Relaxed structures: Y3AlO6

Biaxial strain was applied to Y3AlO6 in the (0001) plane. Positive strain is tensile. The atoms and the rest of the lattice relaxed, so that the only stress is the imposed one.

Y3AlO6 (R3), -1.6% biaxial strain in the (0001) plane, relaxed in PBEsol (VASP):
{"group": "R3", "cell": {"a": 5.432, "c": 14.419}, "sites": [["Al", "3a", 0, 0, 0.1517], ["O", "9b", 0.025, 0.7383, 0.2408], ["O", "9b", 0.0573, 0.3395, 0.7506], ["Y", "3a", 0, 0, 0.3683], ["Y", "3a", 0, 0, 0.6434], ["Y", "3a", 0, 0, 0.8622]]}

Y3AlO6 (R3), -0.8% biaxial strain in the (0001) plane, relaxed in PBEsol (VASP):
{"group": "R3", "cell": {"a": 5.476, "c": 14.293}, "sites": [["Al", "3a", 0, 0, 0.8487], ["O", "9b", 0.0058, 0.3903, 0.5829], ["O", "9b", 0.0716, 0.691, 0.4258], ["Y", "3a", 0, 0, 0.1366], ["Y", "3a", 0, 0, 0.3571], ["Y", "3a", 0, 0, 0.6316]]}

Y3AlO6 (R3), +0.8% biaxial strain in the (0001) plane, relaxed in PBEsol (VASP):
{"group": "R3", "cell": {"a": 5.564, "c": 14.051}, "sites": [["Al", "3a", 0, 0, 0.8495], ["O", "9b", 0.0052, 0.3897, 0.5835], ["O", "9b", 0.0716, 0.69, 0.4256], ["Y", "3a", 0, 0, 0.1339], ["Y", "3a", 0, 0, 0.3578], ["Y", "3a", 0, 0, 0.6314]]}

Y3AlO6 (R3), +1.6% biaxial strain in the (0001) plane, relaxed in PBEsol (VASP):
{"group": "R3", "cell": {"a": 5.608, "c": 13.934}, "sites": [["Al", "3a", 0, 0, 0.15], ["O", "9b", 0.0228, 0.7382, 0.2411], ["O", "9b", 0.0561, 0.3384, 0.7495], ["Y", "3a", 0, 0, 0.3687], ["Y", "3a", 0, 0, 0.6419], ["Y", "3a", 0, 0, 0.8675]]}

Y3AlO6 (R3), +1.6% biaxial strain in the (0001) plane, other dimensions held, relaxed in PBEsol (VASP):
{"group": "R3", "cell": {"a": 5.608, "c": 14.17}, "sites": [["Al", "3a", 0, 0, 0.1506], ["O", "9b", 0.0221, 0.7373, 0.2415], ["O", "9b", 0.0547, 0.3377, 0.7503], ["Y", "3a", 0, 0, 0.3674], ["Y", "3a", 0, 0, 0.642], ["Y", "3a", 0, 0, 0.8649]]}
